Relaxed structures: Ru2Ni3Al3Si2

Biaxial strain was applied to Ru2Ni3Al3Si2 in the (001) plane. Positive strain is tensile. Indices refer to the conventional cell of the ordered crystal (Amm2). The atoms and the rest of the lattice relaxed, so that the only stress is the imposed one.

Ru2Ni3Al3Si2 (Amm2), relaxed in r2SCAN+rVV10+SOC:
{"group": "Amm2", "cell": {"a": 2.915, "b": 4.034, "c": 20.246}, "sites": [["Al", "2b", 0.5, 0, 0.0946], ["Al", "2b", 0.5, 0, 0.302], ["Al", "2b", 0.5, 0, 0.5016], ["Ni", "2a", 0, 0, 0.4017], ["Ni", "2a", 0, 0, 0.6041], ["Ni", "2a", 0, 0, 0.9913], ["Ru", "2a", 0, 0, 0.1981], ["Ru", "2a", 0, 0, 0.8047], ["Si", "2b", 0.5, 0, 0.6998], ["Si", "2b", 0.5, 0, 0.902]]}

Ru2Ni3Al3Si2 (Amm2), relaxed in HISS:
{"group": "Amm2", "cell": {"a": 2.901, "b": 4.016, "c": 20.198}, "sites": [["Al", "2b", 0.5, 0, 0.0951], ["Al", "2b", 0.5, 0, 0.3015], ["Al", "2b", 0.5, 0, 0.5016], ["Ni", "2a", 0, 0, 0.4007], ["Ni", "2a", 0, 0, 0.6055], ["Ni", "2a", 0, 0, 0.9897], ["Ru", "2a", 0, 0, 0.1988], ["Ru", "2a", 0, 0, 0.8051], ["Si", "2b", 0.5, 0, 0.7004], ["Si", "2b", 0.5, 0, 0.9016]]}

Ru2Ni3Al3Si2 (Amm2), relaxed in HSE06:
{"group": "Amm2", "cell": {"a": 2.915, "b": 4.034, "c": 20.29}, "sites": [["Al", "2b", 0.5, 0, 0.0949], ["Al", "2b", 0.5, 0, 0.3015], ["Al", "2b", 0.5, 0, 0.5018], ["Ni", "2a", 0, 0, 0.4009], ["Ni", "2a", 0, 0, 0.6054], ["Ni", "2a", 0, 0, 0.9898], ["Ru", "2a", 0, 0, 0.1985], ["Ru", "2a", 0, 0, 0.8051], ["Si", "2b", 0.5, 0, 0.7005], ["Si", "2b", 0.5, 0, 0.9017]]}

Ru2Ni3Al3Si2 (Amm2), +1% biaxial strain in the (001) plane, relaxed in r2SCAN:
{"group": "Amm2", "cell": {"a": 2.952, "b": 4.081, "c": 20.13}, "sites": [["Al", "2b", 0.5, 0, 0.0947], ["Al", "2b", 0.5, 0, 0.3022], ["Al", "2b", 0.5, 0, 0.5014], ["Ni", "2a", 0, 0, 0.4018], ["Ni", "2a", 0, 0, 0.6042], ["Ni", "2a", 0, 0, 0.9912], ["Ru", "2a", 0, 0, 0.1982], ["Ru", "2a", 0, 0, 0.8047], ["Si", "2b", 0.5, 0, 0.6996], ["Si", "2b", 0.5, 0, 0.902]]}

Ru2Ni3Al3Si2 (Amm2), +1% biaxial strain in the (001) plane, relaxed in PBEsol:
{"group": "Amm2", "cell": {"a": 2.947, "b": 4.079, "c": 20.123}, "sites": [["Al", "2b", 0.5, 0, 0.0947], ["Al", "2b", 0.5, 0, 0.3022], ["Al", "2b", 0.5, 0, 0.5015], ["Ni", "2a", 0, 0, 0.4018], ["Ni", "2a", 0, 0, 0.6043], ["Ni", "2a", 0, 0, 0.9911], ["Ru", "2a", 0, 0, 0.1982], ["Ru", "2a", 0, 0, 0.8046], ["Si", "2b", 0.5, 0, 0.6997], ["Si", "2b", 0.5, 0, 0.9018]]}

Ru2Ni3Al3Si2 (Amm2), +1% biaxial strain in the (001) plane, relaxed in HISS:
{"group": "Amm2", "cell": {"a": 2.93, "b": 4.056, "c": 20.049}, "sites": [["Al", "2b", 0.5, 0, 0.0952], ["Al", "2b", 0.5, 0, 0.3017], ["Al", "2b", 0.5, 0, 0.5014], ["Ni", "2a", 0, 0, 0.4007], ["Ni", "2a", 0, 0, 0.6055], ["Ni", "2a", 0, 0, 0.9897], ["Ru", "2a", 0, 0, 0.1988], ["Ru", "2a", 0, 0, 0.805], ["Si", "2b", 0.5, 0, 0.7002], ["Si", "2b", 0.5, 0, 0.9017]]}

Ru2Ni3Al3Si2 (Amm2), +1% biaxial strain in the (001) plane, relaxed in HSE06:
{"group": "Amm2", "cell": {"a": 2.944, "b": 4.074, "c": 20.139}, "sites": [["Al", "2b", 0.5, 0, 0.095], ["Al", "2b", 0.5, 0, 0.3017], ["Al", "2b", 0.5, 0, 0.5016], ["Ni", "2a", 0, 0, 0.4009], ["Ni", "2a", 0, 0, 0.6054], ["Ni", "2a", 0, 0, 0.9898], ["Ru", "2a", 0, 0, 0.1986], ["Ru", "2a", 0, 0, 0.805], ["Si", "2b", 0.5, 0, 0.7003], ["Si", "2b", 0.5, 0, 0.9017]]}

Ru2Ni3Al3Si2 (Amm2), +2% biaxial strain in the (001) plane, relaxed in r2SCAN:
{"group": "Amm2", "cell": {"a": 2.981, "b": 4.122, "c": 19.979}, "sites": [["Al", "2b", 0.5, 0, 0.0949], ["Al", "2b", 0.5, 0, 0.3023], ["Al", "2b", 0.5, 0, 0.5012], ["Ni", "2a", 0, 0, 0.4018], ["Ni", "2a", 0, 0, 0.6042], ["Ni", "2a", 0, 0, 0.9912], ["Ru", "2a", 0, 0, 0.1982], ["Ru", "2a", 0, 0, 0.8046], ["Si", "2b", 0.5, 0, 0.6994], ["Si", "2b", 0.5, 0, 0.9021]]}

Ru2Ni3Al3Si2 (Amm2), +2% biaxial strain in the (001) plane, relaxed in PBEsol:
{"group": "Amm2", "cell": {"a": 2.977, "b": 4.119, "c": 19.965}, "sites": [["Al", "2b", 0.5, 0, 0.0948], ["Al", "2b", 0.5, 0, 0.3024], ["Al", "2b", 0.5, 0, 0.5014], ["Ni", "2a", 0, 0, 0.4019], ["Ni", "2a", 0, 0, 0.6043], ["Ni", "2a", 0, 0, 0.9912], ["Ru", "2a", 0, 0, 0.1983], ["Ru", "2a", 0, 0, 0.8045], ["Si", "2b", 0.5, 0, 0.6995], ["Si", "2b", 0.5, 0, 0.9019]]}

Ru2Ni3Al3Si2 (Amm2), +2% biaxial strain in the (001) plane, relaxed in HISS:
{"group": "Amm2", "cell": {"a": 2.959, "b": 4.097, "c": 19.905}, "sites": [["Al", "2b", 0.5, 0, 0.0953], ["Al", "2b", 0.5, 0, 0.3019], ["Al", "2b", 0.5, 0, 0.5013], ["Ni", "2a", 0, 0, 0.4007], ["Ni", "2a", 0, 0, 0.6056], ["Ni", "2a", 0, 0, 0.9896], ["Ru", "2a", 0, 0, 0.1989], ["Ru", "2a", 0, 0, 0.8048], ["Si", "2b", 0.5, 0, 0.7001], ["Si", "2b", 0.5, 0, 0.9017]]}

Ru2Ni3Al3Si2 (Amm2), +2% biaxial strain in the (001) plane, relaxed in HSE06:
{"group": "Amm2", "cell": {"a": 2.973, "b": 4.115, "c": 19.991}, "sites": [["Al", "2b", 0.5, 0, 0.0951], ["Al", "2b", 0.5, 0, 0.3018], ["Al", "2b", 0.5, 0, 0.5014], ["Ni", "2a", 0, 0, 0.401], ["Ni", "2a", 0, 0, 0.6055], ["Ni", "2a", 0, 0, 0.9898], ["Ru", "2a", 0, 0, 0.1986], ["Ru", "2a", 0, 0, 0.8049], ["Si", "2b", 0.5, 0, 0.7001], ["Si", "2b", 0.5, 0, 0.9017]]}

Ru2Ni3Al3Si2 (Amm2), +3% biaxial strain in the (001) plane, relaxed in r2SCAN:
{"group": "Amm2", "cell": {"a": 3.01, "b": 4.162, "c": 19.827}, "sites": [["Al", "2b", 0.5, 0, 0.095], ["Al", "2b", 0.5, 0, 0.3025], ["Al", "2b", 0.5, 0, 0.5011], ["Ni", "2a", 0, 0, 0.4018], ["Ni", "2a", 0, 0, 0.6043], ["Ni", "2a", 0, 0, 0.9912], ["Ru", "2a", 0, 0, 0.1983], ["Ru", "2a", 0, 0, 0.8045], ["Si", "2b", 0.5, 0, 0.6992], ["Si", "2b", 0.5, 0, 0.9021]]}

Ru2Ni3Al3Si2 (Amm2), +3% biaxial strain in the (001) plane, relaxed in PBEsol:
{"group": "Amm2", "cell": {"a": 3.006, "b": 4.16, "c": 19.806}, "sites": [["Al", "2b", 0.5, 0, 0.095], ["Al", "2b", 0.5, 0, 0.3025], ["Al", "2b", 0.5, 0, 0.5012], ["Ni", "2a", 0, 0, 0.4019], ["Ni", "2a", 0, 0, 0.6043], ["Ni", "2a", 0, 0, 0.9912], ["Ru", "2a", 0, 0, 0.1983], ["Ru", "2a", 0, 0, 0.8044], ["Si", "2b", 0.5, 0, 0.6992], ["Si", "2b", 0.5, 0, 0.9019]]}

Ru2Ni3Al3Si2 (Amm2), +3% biaxial strain in the (001) plane, relaxed in r2SCAN+rVV10+SOC:
{"group": "Amm2", "cell": {"a": 3.003, "b": 4.155, "c": 19.789}, "sites": [["Al", "2b", 0.5, 0, 0.0949], ["Al", "2b", 0.5, 0, 0.3025], ["Al", "2b", 0.5, 0, 0.5011], ["Ni", "2a", 0, 0, 0.4018], ["Ni", "2a", 0, 0, 0.6042], ["Ni", "2a", 0, 0, 0.9914], ["Ru", "2a", 0, 0, 0.1983], ["Ru", "2a", 0, 0, 0.8045], ["Si", "2b", 0.5, 0, 0.6991], ["Si", "2b", 0.5, 0, 0.9022]]}

Ru2Ni3Al3Si2 (Amm2), +3% biaxial strain in the (001) plane, relaxed in HISS:
{"group": "Amm2", "cell": {"a": 2.988, "b": 4.137, "c": 19.76}, "sites": [["Al", "2b", 0.5, 0, 0.0954], ["Al", "2b", 0.5, 0, 0.302], ["Al", "2b", 0.5, 0, 0.5011], ["Ni", "2a", 0, 0, 0.4008], ["Ni", "2a", 0, 0, 0.6058], ["Ni", "2a", 0, 0, 0.9895], ["Ru", "2a", 0, 0, 0.1989], ["Ru", "2a", 0, 0, 0.8047], ["Si", "2b", 0.5, 0, 0.6999], ["Si", "2b", 0.5, 0, 0.9018]]}

Ru2Ni3Al3Si2 (Amm2), +3% biaxial strain in the (001) plane, relaxed in HSE06:
{"group": "Amm2", "cell": {"a": 3.003, "b": 4.155, "c": 19.843}, "sites": [["Al", "2b", 0.5, 0, 0.0953], ["Al", "2b", 0.5, 0, 0.302], ["Al", "2b", 0.5, 0, 0.5013], ["Ni", "2a", 0, 0, 0.401], ["Ni", "2a", 0, 0, 0.6056], ["Ni", "2a", 0, 0, 0.9897], ["Ru", "2a", 0, 0, 0.1987], ["Ru", "2a", 0, 0, 0.8047], ["Si", "2b", 0.5, 0, 0.6999], ["Si", "2b", 0.5, 0, 0.9018]]}

Ru2Ni3Al3Si2 (Amm2), +3% biaxial strain in the (001) plane, other dimensions held, relaxed in r2SCAN:
{"group": "Amm2", "cell": {"a": 3.01, "b": 4.162, "c": 20.284}, "sites": [["Al", "2b", 0.5, 0, 0.0952], ["Al", "2b", 0.5, 0, 0.302], ["Al", "2b", 0.5, 0, 0.5015], ["Ni", "2a", 0, 0, 0.4016], ["Ni", "2a", 0, 0, 0.6055], ["Ni", "2a", 0, 0, 0.9895], ["Ru", "2a", 0, 0, 0.1986], ["Ru", "2a", 0, 0, 0.8049], ["Si", "2b", 0.5, 0, 0.7], ["Si", "2b", 0.5, 0, 0.9014]]}

Ru2Ni3Al3Si2 (Amm2), +3% biaxial strain in the (001) plane, other dimensions held, relaxed in PBEsol:
{"group": "Amm2", "cell": {"a": 3.006, "b": 4.16, "c": 20.282}, "sites": [["Al", "2b", 0.5, 0, 0.0952], ["Al", "2b", 0.5, 0, 0.302], ["Al", "2b", 0.5, 0, 0.5016], ["Ni", "2a", 0, 0, 0.4017], ["Ni", "2a", 0, 0, 0.6056], ["Ni", "2a", 0, 0, 0.9894], ["Ru", "2a", 0, 0, 0.1986], ["Ru", "2a", 0, 0, 0.8047], ["Si", "2b", 0.5, 0, 0.7], ["Si", "2b", 0.5, 0, 0.9012]]}

Ru2Ni3Al3Si2 (Amm2), +3% biaxial strain in the (001) plane, other dimensions held, relaxed in HISS:
{"group": "Amm2", "cell": {"a": 2.988, "b": 4.137, "c": 20.193}, "sites": [["Al", "2b", 0.5, 0, 0.0959], ["Al", "2b", 0.5, 0, 0.3015], ["Al", "2b", 0.5, 0, 0.5015], ["Ni", "2a", 0, 0, 0.4004], ["Ni", "2a", 0, 0, 0.6071], ["Ni", "2a", 0, 0, 0.9876], ["Ru", "2a", 0, 0, 0.1994], ["Ru", "2a", 0, 0, 0.8051], ["Si", "2b", 0.5, 0, 0.7006], ["Si", "2b", 0.5, 0, 0.901]]}

Ru2Ni3Al3Si2 (Amm2), +3% biaxial strain in the (001) plane, other dimensions held, relaxed in HSE06:
{"group": "Amm2", "cell": {"a": 3.003, "b": 4.155, "c": 20.289}, "sites": [["Al", "2b", 0.5, 0, 0.0956], ["Al", "2b", 0.5, 0, 0.3015], ["Al", "2b", 0.5, 0, 0.5017], ["Ni", "2a", 0, 0, 0.4007], ["Ni", "2a", 0, 0, 0.607], ["Ni", "2a", 0, 0, 0.9878], ["Ru", "2a", 0, 0, 0.1991], ["Ru", "2a", 0, 0, 0.8051], ["Si", "2b", 0.5, 0, 0.7006], ["Si", "2b", 0.5, 0, 0.901]]}
